Relaxed structures: CuAl7

Films of CuAl7 with (110) faces were cut to different thicknesses. Each has the bulk's composition, and bare surfaces. Indices refer to the conventional cell of the ordered crystal (Pmmm). On the cubic axes of the simpler crystal in which Al and Cu aren't told apart, (110) is of the type {111}. The in-plane lattice was held at the bulk's, and all atoms relaxed.

CuAl7 (Pmmm), relaxed in PBEsol (VASP):
{"group": "Pmmm", "cell": {"a": 2.816, "b": 3.891, "c": 11.298}, "sites": [["Al", "1h", 0.5, 0.5, 0.5], ["Al", "2q", 0, 0, 0.1164], ["Al", "2q", 0, 0, 0.3712], ["Al", "2t", 0.5, 0.5, 0.2422], ["Cu", "1f", 0.5, 0.5, 0]]}

The (110) surface of CuAl7 (Pmmm), 4.6 Å film, relaxed in PBEsol (VASP):
16
Lattice="11.2981 0 0 0 4.8033 0 0 0 15.2812" pbc="T T F"
Al 2.73 0.736 6.441
Al 5.649 0.714 6.418
Al 8.568 0.736 6.441
Al 4.197 3.135 6.447
Al 7.102 3.135 6.447
Al 1.334 3.137 6.473
Al 9.965 3.137 6.473
Cu 0 0.731 6.627
Cu 0 3.923 8.655
Al 1.334 1.518 8.808
Al 4.197 1.519 8.834
Al 7.102 1.519 8.834
Al 9.965 1.518 8.808
Al 2.73 3.918 8.84
Al 8.568 3.918 8.84
Al 5.649 3.941 8.863

The (110) surface of CuAl7 (Pmmm), 6.8 Å film, relaxed in PBEsol (VASP):
24
Lattice="11.2981 0 0 0 4.8033 0 0 0 17.5623" pbc="T T F"
Al 5.649 0.738 6.49
Al 2.699 0.77 6.457
Al 8.599 0.77 6.457
Al 1.325 3.176 6.506
Al 4.186 3.155 6.488
Al 7.112 3.155 6.488
Al 9.974 3.176 6.506
Cu 0 0.726 6.69
Al 1.33 1.502 8.781
Al 4.189 1.502 8.781
Al 7.109 1.502 8.781
Al 9.968 1.502 8.781
Cu 0 3.904 8.781
Al 2.723 3.904 8.781
Al 5.649 3.904 8.781
Al 8.575 3.904 8.781
Cu 0 2.278 10.872
Al 2.699 2.234 11.105
Al 8.599 2.234 11.105
Al 5.649 2.266 11.072
Al 1.325 4.632 11.056
Al 9.974 4.632 11.056
Al 4.186 4.652 11.075
Al 7.112 4.652 11.075

The (110) surface of CuAl7 (Pmmm), 9.1 Å film, relaxed in PBEsol (VASP):
32
Lattice="11.2981 0 0 0 4.8033 0 0 0 19.8435" pbc="T T F"
Al 5.649 0.726 6.389
Al 4.185 3.143 6.432
Al 7.113 3.143 6.432
Al 2.697 0.764 6.475
Al 8.601 0.764 6.475
Al 1.316 3.174 6.562
Al 9.982 3.174 6.562
Cu 0 0.698 6.763
Al 1.334 1.506 8.813
Al 4.206 1.487 8.751
Al 7.093 1.487 8.751
Al 9.964 1.506 8.813
Al 2.766 3.899 8.79
Al 5.649 3.882 8.753
Al 8.532 3.899 8.79
Cu 0 3.887 8.883
Cu 0 2.27 10.961
Al 1.334 4.65 11.031
Al 9.964 4.65 11.031
Al 2.766 2.258 11.054
Al 5.649 2.274 11.091
Al 8.532 2.258 11.054
Al 4.206 4.669 11.092
Al 7.093 4.669 11.092
Cu 0 0.655 13.08
Al 1.316 2.982 13.281
Al 9.982 2.982 13.281
Al 2.697 0.589 13.369
Al 8.601 0.589 13.369
Al 4.185 3.014 13.412
Al 7.113 3.014 13.412
Al 5.649 0.627 13.455

The (110) surface of CuAl7 (Pmmm), 11.4 Å film, relaxed in PBEsol (VASP):
40
Lattice="11.2981 0 0 0 4.8033 0 0 0 22.1246" pbc="T T F"
Al 5.649 0.703 6.331
Al 2.706 0.746 6.445
Al 8.592 0.746 6.445
Al 4.185 3.117 6.361
Al 7.113 3.117 6.361
Al 1.321 3.161 6.572
Al 9.977 3.161 6.572
Cu 0 0.696 6.801
Al 4.208 1.476 8.714
Al 7.09 1.476 8.714
Al 5.649 3.872 8.706
Al 2.77 3.896 8.786
Al 8.528 3.896 8.786
Al 1.336 1.515 8.852
Al 9.962 1.515 8.852
Cu 0 3.88 8.935
Cu 0 2.253 11.062
Al 2.799 2.253 11.062
Al 5.649 2.253 11.062
Al 8.499 2.253 11.062
Al 1.345 4.655 11.062
Al 4.224 4.655 11.062
Al 7.075 4.655 11.062
Al 9.953 4.655 11.062
Cu 0 0.626 13.19
Al 2.77 0.61 13.339
Al 8.528 0.61 13.339
Al 1.336 2.991 13.273
Al 9.962 2.991 13.273
Al 5.649 0.634 13.419
Al 4.208 3.03 13.41
Al 7.09 3.03 13.41
Cu 0 3.81 15.323
Al 1.321 1.345 15.552
Al 9.977 1.345 15.552
Al 2.706 3.76 15.68
Al 8.592 3.76 15.68
Al 4.185 1.389 15.763
Al 7.113 1.389 15.763
Al 5.649 3.803 15.794
